Computed properties of BaMnS2O8 (P321)

The starting structure is a calculated one, made by putting other elements into a structure from the Materials Project or the Crystallography Open Database and relaxing it with the learned potential PET-OMat.

We optimised the atoms and lattice with plane-wave PBEsol in our DFT code, keeping the symmetry. We then ran the hybrid HSE06 (our DFT code) and TASK (VASP) on the result.

Computing times, on virtual CPUs of a shared Intel Xeon server
Method | k-points | One run
PBEsol (our DFT code) | 7×7×4 | 4.6 min on 1 CPU
TASK (VASP) | 7×7×4 | not given
r2SCAN (Quantum ESPRESSO) | 7×7×4 | not given
CAM-B3LYP (VASP) | 4×4×2 | not given
HSE06 (our DFT code) | 7×7×4 | 3.6 min on 8 CPUs
HSE06 (VASP) | 6×6×4 | not given
PBEsol+DMFT (w2dynamics) | 8×8×4 | not given
One run is the wall time to compute the 12-atom cell from scratch, at fixed geometry with those k-points, plus any analysis of its bands, orbitals and charges, which differs between methods. HSE06 (VASP) takes its exact exchange from every second k-point along each axis. DMFT's k-points and times are for primitive cells, which can have fewer atoms, and one run covers its bands and all the iterations of its loop.

The formation energy's elemental references include antiferromagnetic fcc Mn and the S8 molecule. TASK is a meta-GGA for band gaps, whose exchange depends strongly on the kinetic energy density, with LDA correlation. Bulk BaMnS2O8 was computed with parallel spins. At its relaxed geometry under PBEsol, the lower of two antiparallel starts ends within 15 meV per magnetic atom, so the true order is left open.

The crystal is trigonal (P321). Its primitive cell in extended XYZ format, in Å:
12
Lattice="5.1147 0 0 -2.5573 4.4294 0 0 0 7.5465" pbc="T T T"
O 0 2.953 0.401
O 2.557 1.476 7.145
O -1.344 3.383 2.36
O 0.3 1.574 2.36
O 1.044 3.902 2.36
O 3.601 0.527 5.187
O 1.213 1.047 5.187
O 2.857 2.855 5.187
S 0 2.953 1.891
S 2.557 1.476 5.656
Mn 0 0 3.773
Ba 0 0 0

At 0 K, PBEsol finds no imaginary vibration at the zone centre. The machine-learned potential SevenNet-0 relaxes the crystal into a higher symmetry, or very nearly so.

Property | PBEsol | HSE06 | TASK
Band gap (eV) | 2.61 | 6.21 | 5.49
Formation energy (eV/atom) | −1.906 | n/a | n/a
Spin moment per atom (μB) | 0.42 | 0.42 | 0.42
Volume per atom (Å³) | 14.25 | n/a | n/a
Bulk modulus (GPa) | 30 | n/a | n/a

In PBEsol the valence edge is mainly Mn d and O p; the conduction edge is mainly Mn d. CAM-B3LYP typically makes a semiconductor's gap 2.5 eV too wide. The hybrid CAM-B3LYP in the program VASP disagrees on the band gap, giving 9.30 eV. Dynamical mean-field theory (PBEsol+DMFT in w2dynamics; U = 6.8 eV and J = 0.76 eV on Mn d; a static U of 8 eV on O p and 3 eV on S p) describes the paramagnet at 600 K. Such results depend on U and J, and a gap is typically 0.6 eV off. The paramagnet is an insulator, whose states are 71% Mn d just below the gap and 73% just above. It has a gap of about 6.2 eV and unscreened d moments of up to 4.9 μB.